Relaxed structures: CuInO2

In CuInO2, every Cu atom was replaced by Na or Ag. Each began in the structure of CuInO2, and the atoms and the lattice relaxed within its symmetry.

NaInO2 (R-3m), unstable to distortion according to a learned potential, relaxed in PBE (VASP):
{"group": "R-3m", "cell": {"a": 3.356, "c": 19.472}, "sites": [["In", "3b", 0, 0, 0.5], ["Na", "3a", 0, 0, 0], ["O", "6c", 0, 0, 0.1094]]}

NaInO2 (R-3m), held on the lattice of CuInO2, relaxed in PBE (VASP):
{"group": "R-3m", "cell": {"a": 3.36, "c": 17.519}, "sites": [["In", "3b", 0, 0, 0.5], ["Na", "3a", 0, 0, 0], ["O", "6c", 0, 0, 0.1115]]}
